Relaxed structures: SrNbO3

The crystal structure of SrNbO3 was changed from Pm-3m to I4/mcm or Imma. The composition was held, and the atoms and the lattice relaxed within each structure's symmetry.

SrNbO3 (I4/mcm), relaxed in PBEsol (Quantum ESPRESSO):
{"group": "I4/mcm", "cell": {"a": 5.653, "c": 8.074}, "sites": [["Nb", "4c", 0, 0, 0], ["O", "4a", 0, 0, 0.25], ["O", "8h", 0.2176, 0.2824, 0], ["Sr", "4b", 0, 0.5, 0.25]]}
